Trigonal MnPtCu2 from first principles

MnPtCu2 was derived from MnAuCu2 (Fm-3m) by replacing Au by Pt.

We optimised the atoms and lattice with plane-wave PBEsol in VASP, keeping the symmetry. We then ran r2SCAN (VASP) and TASK (VASP) on the result. For comparison we relaxed it with the machine-learned potential SevenNet-0.

Computing times, on virtual CPUs of a shared Intel Xeon server
Method | k-points | One run
PBEsol (VASP) | 11×11×11 | not given
r2SCAN (VASP) | 11×11×11 | not given
TASK (VASP) | 11×11×11 | not given
SevenNet-0 | n/a | 1 s on 1 CPU
PBEsol+DMFT (w2dynamics) | 16×16×16 | 21 min on 8 CPUs
One run is the wall time to compute the 8-atom cell from scratch, at fixed geometry with those k-points, plus any analysis of its bands, orbitals and charges, which differs between methods. DMFT's k-points and times are for primitive cells, which can have fewer atoms, and one run covers its bands and all the iterations of its loop.

A machine-learned potential finds that this structure, once disturbed, distorts and gains at least 77 meV per atom. The relaxed crystal lies within 0.1 Å of the higher symmetry Fm-3m. In a test of crystals so near a higher symmetry, about one in twenty had stopped over 1 meV per atom short of its minimum. The formation energy's elemental references include antiferromagnetic fcc Mn. TASK is a meta-GGA for band gaps, whose exchange depends strongly on the kinetic energy density, with LDA correlation. The density of states is a broadened average over interpolated bands, and can be 20% or more from the value at the Fermi level itself. Bulk MnPtCu2 was computed with one antiparallel order, which can lower its symmetry. At its relaxed geometry under PBEsol, the parallel order ends about 35 meV per magnetic atom higher, and no other order was tried.

{"space_group": "R-3m (No. 166, hexagonal axes)", "abc_angstrom": [4.167, 4.167, 10.28], "angles": [90, 90, 120], "sites": [["Mn", "3a", 0, 0, 0], ["Cu", "6c", 0, 0, 0.2514], ["Pt", "3b", 0, 0, 0.5]]}

Property | Method and value
Formation energy (eV/atom) | PBEsol gives −0.062, SevenNet-0 gives −0.095
Volume per atom (Å³) | PBEsol gives 12.88, SevenNet-0 gives 13.36
Bulk modulus (GPa) | SevenNet-0 gives 144
Density of states within 0.4 eV of E_F (states/eV per atom) | PBEsol gives 0.51, r2SCAN gives 0.40, TASK gives 0.34

It has no band gap in PBEsol, and the states at the Fermi level are mainly Mn d, Cu d and Pt d. Dynamical mean-field theory (PBEsol+DMFT in w2dynamics; U = 9.4 eV and J = 0.98 eV on Cu d; U = 6 eV and J = 0.76 eV on Mn d) describes the paramagnet at 600 K. Such results depend on U and J. The paramagnet is a bad metal with frozen moments, and no quasiparticles at the Fermi level. It has unscreened d moments of up to 3.8 μB.

At 0 K, SevenNet-0 finds it unstable, with imaginary vibration in a supercell of 32 atoms (down to 52i cm⁻¹).